Relaxed structures: Zr3Se2Te4

In Zr3Se2Te4, one Zr atom in 12 (next to 6 Te) was replaced by Sn, Ta or Bi. All runs used one cell of 36 atoms, in which the atoms and the lattice relaxed.

Sn substituting for Zr (next to 6 Te) in Zr3Se2Te4 (P-3m1), 1 in 12, relaxed in r2SCAN+D3(BJ):
{"group": "P3m1", "cell": {"a": 7.86, "c": 19.753}, "sites": [["Se", "1b", "1/3", "2/3", 0.0754], ["Se", "1c", "2/3", "1/3", 0.9231], ["Se", "3d", 0.1667, 0.3333, 0.9232], ["Se", "3d", 0.3335, 0.1668, 0.0753], ["Sn", "1a", 0, 0, 0.3261], ["Te", "1b", "1/3", "2/3", 0.4191], ["Te", "1b", "1/3", "2/3", 0.7641], ["Te", "1c", "2/3", "1/3", 0.2366], ["Te", "1c", "2/3", "1/3", 0.5823], ["Te", "3d", 0.1668, 0.3336, 0.5825], ["Te", "3d", 0.1712, 0.3424, 0.2359], ["Te", "3d", 0.3333, 0.1666, 0.764], ["Te", "3d", 0.3397, 0.1698, 0.4189], ["Zr", "1a", 0, 0, 0.6731], ["Zr", "1a", 0, 0, 0.9993], ["Zr", "3d", 0, 0.5, 0.6733], ["Zr", "3d", 0.5001, 0.0002, 0.3279], ["Zr", "3d", 0.5001, 0.0002, 0.9993]]}

Sn substituting for Zr (next to 6 Te) in Zr3Se2Te4 (P-3m1), 1 in 12, relaxed in rVV10:
{"group": "P3m1", "cell": {"a": 7.931, "c": 19.784}, "sites": [["Se", "1b", "1/3", "2/3", 0.0768], ["Se", "1c", "2/3", "1/3", 0.9214], ["Se", "3d", 0.1666, 0.3332, 0.9216], ["Se", "3d", 0.3336, 0.1668, 0.077], ["Sn", "1a", 0, 0, 0.3246], ["Te", "1b", "1/3", "2/3", 0.4205], ["Te", "1b", "1/3", "2/3", 0.7662], ["Te", "1c", "2/3", "1/3", 0.2347], ["Te", "1c", "2/3", "1/3", 0.5811], ["Te", "3d", 0.1668, 0.3336, 0.5813], ["Te", "3d", 0.1736, 0.3473, 0.2333], ["Te", "3d", 0.3332, 0.1666, 0.7661], ["Te", "3d", 0.3424, 0.1712, 0.4205], ["Zr", "1a", 0, 0, 0.6736], ["Zr", "1a", 0, 0, 0.9995], ["Zr", "3d", 0, 0.5, 0.6739], ["Zr", "3d", 0.5002, 0.0003, 0.9992], ["Zr", "3d", 0.5002, 0.0004, 0.3277]]}

Sn substituting for Zr (next to 6 Te) in Zr3Se2Te4 (P-3m1), 1 in 12, relaxed in HSE06+D3(BJ):
{"group": "P3m1", "cell": {"a": 7.67, "c": 18.92}, "sites": [["Se", "1b", "1/3", "2/3", 0.0803], ["Se", "1c", "2/3", "1/3", 0.9184], ["Se", "3d", 0.1667, 0.3333, 0.9185], ["Se", "3d", 0.3336, 0.1668, 0.0801], ["Sn", "1a", 0, 0, 0.3258], ["Te", "1b", "1/3", "2/3", 0.425], ["Te", "1b", "1/3", "2/3", 0.7678], ["Te", "1c", "2/3", "1/3", 0.2331], ["Te", "1c", "2/3", "1/3", 0.5761], ["Te", "3d", 0.1668, 0.3337, 0.5768], ["Te", "3d", 0.1715, 0.3431, 0.2321], ["Te", "3d", 0.3332, 0.1666, 0.7679], ["Te", "3d", 0.3383, 0.1692, 0.4244], ["Zr", "1a", 0, 0, 0.6722], ["Zr", "1a", 0, 0, 0.9994], ["Zr", "3d", 0.5001, 0.0001, 0.6724], ["Zr", "3d", 0.5001, 0.0003, 0.9993], ["Zr", "3d", 0.5002, 0.0003, 0.3291]]}

Ta substituting for Zr (next to 6 Te) in Zr3Se2Te4 (P-3m1), 1 in 12, relaxed in r2SCAN+D3(BJ):
{"group": "P3m1", "cell": {"a": 7.756, "c": 19.742}, "sites": [["Se", "1b", "1/3", "2/3", 0.0783], ["Se", "1c", "2/3", "1/3", 0.9232], ["Se", "3d", 0.1669, 0.3338, 0.923], ["Se", "3d", 0.3328, 0.1664, 0.0778], ["Ta", "1a", 0, 0, 0.3276], ["Te", "1b", "1/3", "2/3", 0.4195], ["Te", "1b", "1/3", "2/3", 0.7641], ["Te", "1c", "2/3", "1/3", 0.2352], ["Te", "1c", "2/3", "1/3", 0.5797], ["Te", "3d", 0.1623, 0.3246, 0.237], ["Te", "3d", 0.1665, 0.3329, 0.5802], ["Te", "3d", 0.3248, 0.1624, 0.4178], ["Te", "3d", 0.3337, 0.1668, 0.7643], ["Zr", "1a", 0, 0, 0.6725], ["Zr", "1a", 0, 0, 0], ["Zr", "3d", 0, 0.5, 0.3273], ["Zr", "3d", 0, 0.5, 0.0005], ["Zr", "3d", 0.5, 0, 0.6721]]}

Ta substituting for Zr (next to 6 Te) in Zr3Se2Te4 (P-3m1), 1 in 12, relaxed in rVV10:
{"group": "P3m1", "cell": {"a": 7.818, "c": 19.825}, "sites": [["Se", "1b", "1/3", "2/3", 0.0799], ["Se", "1c", "2/3", "1/3", 0.9219], ["Se", "3d", 0.1669, 0.3339, 0.9216], ["Se", "3d", 0.3328, 0.1664, 0.0793], ["Ta", "1a", 0, 0, 0.3268], ["Te", "1b", "1/3", "2/3", 0.4203], ["Te", "1b", "1/3", "2/3", 0.7662], ["Te", "1c", "2/3", "1/3", 0.2333], ["Te", "1c", "2/3", "1/3", 0.5786], ["Te", "3d", 0.1627, 0.3255, 0.2349], ["Te", "3d", 0.1664, 0.3328, 0.5791], ["Te", "3d", 0.3256, 0.1628, 0.4187], ["Te", "3d", 0.3337, 0.1669, 0.7664], ["Zr", "1a", 0, 0, 0.0001], ["Zr", "1a", 0, 0, 0.6731], ["Zr", "3d", 0.0001, 0.5, 0.0006], ["Zr", "3d", 0.5, 0, 0.3267], ["Zr", "3d", 0.5, 0, 0.6727]]}

Ta substituting for Zr (next to 6 Te) in Zr3Se2Te4 (P-3m1), 1 in 12, relaxed in HSE06+D3(BJ):
{"group": "P3m1", "cell": {"a": 7.552, "c": 18.932}, "sites": [["Se", "1b", "1/3", "2/3", 0.0834], ["Se", "1c", "2/3", "1/3", 0.9186], ["Se", "3d", 0.167, 0.3341, 0.9182], ["Se", "3d", 0.3326, 0.1663, 0.0826], ["Ta", "1a", 0, 0, 0.3285], ["Te", "1b", "1/3", "2/3", 0.425], ["Te", "1b", "1/3", "2/3", 0.768], ["Te", "1c", "2/3", "1/3", 0.2313], ["Te", "1c", "2/3", "1/3", 0.5737], ["Te", "3d", 0.1628, 0.3257, 0.2331], ["Te", "3d", 0.1663, 0.3326, 0.5744], ["Te", "3d", 0.3261, 0.163, 0.4234], ["Te", "3d", 0.3339, 0.167, 0.7683], ["Zr", "1a", 0, 0, 0.6718], ["Zr", "1a", 0, 0, 0], ["Zr", "3d", 0.0001, 0.5, 0.0006], ["Zr", "3d", 0.5, 0, 0.3281], ["Zr", "3d", 0.5, 0, 0.6712]]}

Bi substituting for Zr (next to 6 Te) in Zr3Se2Te4 (P-3m1), 1 in 12, relaxed in r2SCAN+D3(BJ):
{"group": "P3m1", "cell": {"a": 7.885, "c": 19.757}, "sites": [["Bi", "1a", 0, 0, 0.3264], ["Se", "1b", "1/3", "2/3", 0.0741], ["Se", "1c", "2/3", "1/3", 0.9228], ["Se", "3d", 0.1665, 0.3329, 0.9231], ["Se", "3d", 0.3337, 0.1669, 0.0745], ["Te", "1b", "1/3", "2/3", 0.4192], ["Te", "1b", "1/3", "2/3", 0.7642], ["Te", "1c", "2/3", "1/3", 0.2366], ["Te", "1c", "2/3", "1/3", 0.5833], ["Te", "3d", 0.1668, 0.3336, 0.583], ["Te", "3d", 0.1765, 0.353, 0.2339], ["Te", "3d", 0.3331, 0.1665, 0.764], ["Te", "3d", 0.3511, 0.1756, 0.4213], ["Zr", "1a", 0, 0, 0.6733], ["Zr", "1a", 0, 0, 0.9993], ["Zr", "3d", 0.0001, 0.5001, 0.6736], ["Zr", "3d", 0.5001, 0.0001, 0.328], ["Zr", "3d", 0.5001, 0.0002, 0.9987]]}

Bi substituting for Zr (next to 6 Te) in Zr3Se2Te4 (P-3m1), 1 in 12, relaxed in rVV10:
{"group": "P3m1", "cell": {"a": 7.951, "c": 19.802}, "sites": [["Bi", "1a", 0, 0, 0.3255], ["Se", "1b", "1/3", "2/3", 0.0756], ["Se", "1c", "2/3", "1/3", 0.9212], ["Se", "3d", 0.1664, 0.3328, 0.9215], ["Se", "3d", 0.3338, 0.1669, 0.0762], ["Te", "1b", "1/3", "2/3", 0.4203], ["Te", "1b", "1/3", "2/3", 0.7663], ["Te", "1c", "2/3", "1/3", 0.2347], ["Te", "1c", "2/3", "1/3", 0.5823], ["Te", "3d", 0.1668, 0.3336, 0.5819], ["Te", "3d", 0.1775, 0.3549, 0.2314], ["Te", "3d", 0.333, 0.1665, 0.7661], ["Te", "3d", 0.3526, 0.1763, 0.4227], ["Zr", "1a", 0, 0, 0.6738], ["Zr", "1a", 0, 0, 0.9993], ["Zr", "3d", 0.0001, 0.5001, 0.6743], ["Zr", "3d", 0.5001, 0.0001, 0.3275], ["Zr", "3d", 0.5002, 0.0003, 0.9986]]}

Bi substituting for Zr (next to 6 Te) in Zr3Se2Te4 (P-3m1), 1 in 12, relaxed in HSE06+D3(BJ):
{"group": "P3m1", "cell": {"a": 7.704, "c": 18.913}, "sites": [["Bi", "1a", 0, 0, 0.3263], ["Se", "1b", "1/3", "2/3", 0.0786], ["Se", "1c", "2/3", "1/3", 0.9182], ["Se", "3d", 0.1664, 0.3327, 0.9185], ["Se", "3d", 0.3339, 0.167, 0.0793], ["Te", "1b", "1/3", "2/3", 0.425], ["Te", "1b", "1/3", "2/3", 0.7679], ["Te", "1c", "2/3", "1/3", 0.2332], ["Te", "1c", "2/3", "1/3", 0.5777], ["Te", "3d", 0.1668, 0.3336, 0.5774], ["Te", "3d", 0.1766, 0.3532, 0.2301], ["Te", "3d", 0.3329, 0.1665, 0.7677], ["Te", "3d", 0.3498, 0.1749, 0.4268], ["Zr", "1a", 0, 0, 0.6722], ["Zr", "1a", 0, 0, 0.9995], ["Zr", "3d", 0, 0.5, 0.6727], ["Zr", "3d", 0.5001, 0.0001, 0.3291], ["Zr", "3d", 0.5002, 0.0004, 0.9988]]}
